Relaxed structures: Au

One point defect at a time was put into pure Au: Au vacancy; O interstitial; H interstitial. The perfect cell has 32 atoms. Its lattice was held, and the atoms relaxed.

A neutral Au vacancy in Au (Im-3m), 32-atom cell, relaxed in PBE (Quantum ESPRESSO):
{"group": "Fm-3m", "cell": {"a": 13.194}, "sites": [["Au", "4b", 0, 0, 0.5], ["Au", "8c", 0.25, 0.25, 0.25], ["Au", "24d", 0, 0.25, 0.25], ["Au", "24e", 0, 0, 0.2503], ["Au", "32f", 0.1207, 0.1207, 0.1207], ["Au", "32f", 0.1254, 0.1254, 0.3746]]}

A neutral O interstitial in Au (Im-3m), 32-atom cell, relaxed in PBE (Quantum ESPRESSO):
{"group": "I-42m", "cell": {"a": 9.329, "c": 13.194}, "sites": [["Au", "8i", 0.1225, 0.1225, 0.308], ["Au", "8i", 0.1235, 0.1235, 0.0612], ["Au", "8i", 0.1306, 0.1306, 0.8134], ["Au", "8i", 0.1429, 0.1429, 0.583], ["Au", "16j", 0.1074, 0.3687, 0.1882], ["Au", "16j", 0.1222, 0.3671, 0.439], ["O", "2b", 0, 0, 0.5]]}

A neutral H interstitial in Au (Im-3m), 32-atom cell, relaxed in PBE (Quantum ESPRESSO):
{"group": "I-42m", "cell": {"a": 9.329, "c": 13.194}, "sites": [["Au", "8i", 0.1247, 0.1247, 0.8131], ["Au", "8i", 0.1249, 0.1249, 0.3112], ["Au", "8i", 0.1257, 0.1257, 0.0617], ["Au", "8i", 0.1299, 0.1299, 0.5658], ["Au", "16j", 0.1234, 0.3747, 0.1883], ["Au", "16j", 0.1246, 0.3752, 0.4369], ["H", "2b", 0, 0, 0.5]]}
